Relaxed structures: SnGeSe3

Sheets with different numbers of (100) layers were taken from layered SnGeSe3, stacked as in the bulk. Indices refer to the conventional cell of the ordered crystal (P21/c). Each sheet stands free in vacuum, and its atoms and in-plane lattice relaxed.

SnGeSe3 (P21/c), relaxed in rVV10:
{"group": "P2_1/c", "cell": {"a": 7.545, "b": 10.543, "c": 7.417, "beta": 105.04}, "sites": [["Ge", "4e", 0.3272, 0.7034, 0.5052], ["Se", "4e", 0.0462, 0.6789, 0.9377], ["Se", "4e", 0.2269, 0.0077, 0.9017], ["Se", "4e", 0.4755, 0.1977, 0.6714], ["Sn", "4e", 0.1325, 0.093, 0.2512]]}

A sheet of SnGeSe3 (P21/c), 1 layer, relaxed in r2SCAN+rVV10:
20
Lattice="7.1374 0 0 0 10.9837 0 0 0 20.6461" pbc="T T F"
Se 6.011 2.458 6.498
Se 2.442 3.034 6.498
Ge 0.718 2.401 7.987
Ge 4.287 3.09 7.987
Se 1.015 0.158 8.676
Se 4.584 5.333 8.676
Sn 1.816 6.141 9.406
Sn 5.385 10.334 9.406
Se 4.319 1.866 9.981
Se 0.751 3.626 9.981
Se 6.387 7.357 10.665
Se 2.818 9.118 10.665
Sn 1.752 0.649 11.24
Sn 5.321 4.843 11.24
Se 2.554 5.65 11.971
Se 6.122 10.825 11.971
Ge 2.851 7.893 12.659
Ge 6.419 8.582 12.659
Se 4.695 7.95 14.148
Se 1.126 8.526 14.148

A sheet of SnGeSe3 (P21/c), 1 layer, relaxed in rVV10:
20
Lattice="7.3051 0 0 0 10.7885 0 0 0 20.6461" pbc="T T F"
Se 6.061 2.306 6.427
Se 2.408 3.088 6.427
Ge 0.678 2.276 7.912
Ge 4.331 3.118 7.912
Se 4.743 5.4 8.603
Se 1.09 10.783 8.603
Sn 1.886 6.113 9.448
Sn 5.538 10.07 9.448
Se 4.334 1.915 9.988
Se 0.681 3.479 9.988
Se 6.624 7.309 10.658
Se 2.971 8.873 10.658
Sn 1.767 0.719 11.198
Sn 5.42 4.675 11.198
Se 6.215 0.006 12.043
Se 2.562 5.388 12.043
Ge 2.974 7.67 12.734
Ge 6.627 8.513 12.734
Se 4.897 7.701 14.22
Se 1.244 8.482 14.22

A sheet of SnGeSe3 (P21/c), 2 layers, relaxed in r2SCAN+rVV10:
40
Lattice="7.2077 0 0 0 10.4437 0 0 0 27.9347" pbc="T T F"
Se 6.011 2.249 6.463
Se 2.407 2.973 6.463
Ge 0.693 2.18 7.907
Ge 4.297 3.042 7.907
Se 4.731 5.254 8.624
Se 1.127 10.412 8.624
Sn 1.962 6.05 9.442
Sn 5.566 9.616 9.442
Se 4.286 1.857 9.929
Se 0.682 3.365 9.929
Se 6.64 7.075 10.671
Se 3.036 8.59 10.671
Sn 1.723 0.849 11.158
Sn 5.327 4.373 11.158
Se 6.165 0.025 11.962
Se 2.561 5.197 11.962
Ge 3.041 7.395 12.678
Ge 6.644 8.271 12.678
Se 3.949 2.15 13.823
Se 0.345 3.072 13.823
Se 4.96 7.372 14.112
Se 1.356 8.293 14.112
Ge 5.869 2.173 15.257
Ge 2.265 3.049 15.257
Se 2.745 5.247 15.973
Se 6.348 10.419 15.973
Sn 7.186 6.071 16.777
Sn 3.582 9.595 16.777
Se 2.269 1.853 17.263
Se 5.873 3.368 17.263
Se 4.624 7.079 18.006
Se 1.02 8.587 18.006
Sn 6.947 0.828 18.492
Sn 3.343 4.394 18.492
Se 4.179 0.032 19.311
Se 0.575 5.19 19.311
Ge 1.008 7.402 20.027
Ge 4.612 8.264 20.027
Se 2.898 7.47 21.471
Se 6.502 8.195 21.471

A sheet of SnGeSe3 (P21/c), 2 layers, relaxed in rVV10:
40
Lattice="7.3597 0 0 0 10.5688 0 0 0 27.9347" pbc="T T F"
Se 6.116 2.241 6.39
Se 2.436 3.043 6.39
Ge 0.699 2.188 7.857
Ge 4.379 3.097 7.857
Se 4.838 5.354 8.595
Se 1.158 10.499 8.595
Sn 2.015 6.13 9.409
Sn 5.695 9.723 9.409
Se 4.354 1.874 9.923
Se 0.674 3.41 9.923
Se 6.782 7.149 10.666
Se 3.102 8.704 10.666
Sn 1.728 0.882 11.197
Sn 5.408 4.403 11.197
Se 6.269 0.058 11.988
Se 2.59 5.226 11.988
Ge 3.101 7.472 12.717
Ge 6.781 8.381 12.717
Se 4.015 2.117 13.757
Se 0.335 3.167 13.757
Se 5.082 7.402 14.177
Se 1.402 8.451 14.177
Ge 5.996 2.188 15.217
Ge 2.316 3.097 15.217
Se 2.828 5.343 15.947
Se 6.508 10.511 15.947
Sn 0.009 6.166 16.738
Sn 3.689 9.687 16.738
Se 2.316 1.865 17.268
Se 5.996 3.42 17.268
Se 4.744 7.158 18.011
Se 1.064 8.695 18.011
Sn 7.082 0.846 18.525
Sn 3.402 4.439 18.525
Se 4.259 0.07 19.34
Se 0.579 5.214 19.34
Ge 1.038 7.472 20.078
Ge 4.718 8.381 20.078
Se 2.981 7.525 21.544
Se 6.661 8.328 21.544
